Tetragonal Ca2Rh from first principles

The starting structure is a calculated one from the Alexandria database (agm002203210).

How was it computed?
We optimised the atoms and lattice with plane-wave PBEsol, keeping the symmetry. For comparison we relaxed it with the machine-learned potential PET-OMat-S.

Computing times, on virtual CPUs of a shared AMD EPYC server
Method | k-points | One run
PBEsol | 8×8×8 | 30 s on 1 CPU
r2SCAN | 8×8×8 | 55 s on 1 CPU
HSE06 | 7×7×7 | 55 s on 6 CPUs
HISS+SOC | 7×7×7 | 3.6 min on 16 CPUs
PET-OMat-S | n/a | under 1 s on 1 CPU
PBEsol+DMFT (w2dynamics) | 8×8×8 | not given
One run is the wall time to compute the 6-atom cell from scratch, at fixed geometry with those k-points, plus any analysis of its bands, orbitals and charges, which differs between methods. DMFT's k-points and times are for primitive cells, which can have fewer atoms, and one run covers its bands and all the iterations of its loop.

PBEsol: This metal's phonons change too much with the k-mesh or smearing to give. The plasma energy is the unscreened one, from the bands' slopes on the Fermi surface, which was sampled on a fine grid of its own, and not on the k-mesh. It is not the plasmon's energy, which is shifted by transitions between bands. Among metals that have been measured, Drude fits to optical data mostly come within 10% of such values for simple and noble metals. They are up to about 40% lower for transition metals and their compounds, and lower still for strongly correlated ones. The mean over directions is a root mean square. The resistivity is only the part that phonons cause in a perfect, ordered crystal, by the Boltzmann equation with harmonic phonons and no thermal expansion. In tests, half of 74 compounds measured 1.1 to 2 times r2SCAN's value, or 1.2 to 2.1 times PBEsol's, in part from their defects. A quarter measured more, carbides often several times as much, and a few about a third less than was computed. The mean over directions is the inverse of the mean conductivity, and is near a polycrystal's value.

What does the calculation predict?
Method | Formation energy (eV/atom) | Volume per atom (Å³) | Resistivity from phonons at 300 K (mean over directions), in μΩ cm | Drude plasma energy (mean over directions), in eV
PBEsol | −0.297 | 24.72 | 13.8 | 4.34
PET-OMat-S | −0.338 | 26.11 | n/a | n/a

It has no band gap in PBEsol. It has none in HSE06 or HISS+SOC either. Dynamical mean-field theory (PBEsol+DMFT in w2dynamics; U = 4.5 eV and J = 0.67 eV on Rh d) describes the paramagnet at 600 K. Such results depend on U and J. The paramagnet is a Fermi liquid. It has a mass enhancement of 1.0 and no large unscreened d moment.

What is known of its stability?
At 0 K, PBEsol finds no imaginary vibration in a supercell of 48 atoms, though r2SCAN in a DFT program finds an imaginary vibration in a supercell of 48 atoms, which may only come from too few k-points.

Where are the atoms?
The crystal is tetragonal (I4/mcm). Its primitive cell in extended XYZ format, in Å:
6
Lattice="-3.4702 3.4702 3.0788 3.4702 -3.4702 3.0788 3.4702 3.4702 -3.0788" pbc="T T T"
Ca 1.275 4.745 0
Ca 2.195 -1.275 3.079
Ca 2.195 1.275 0
Ca 1.275 2.195 3.079
Rh 0 0 1.539
Rh 0 0 4.618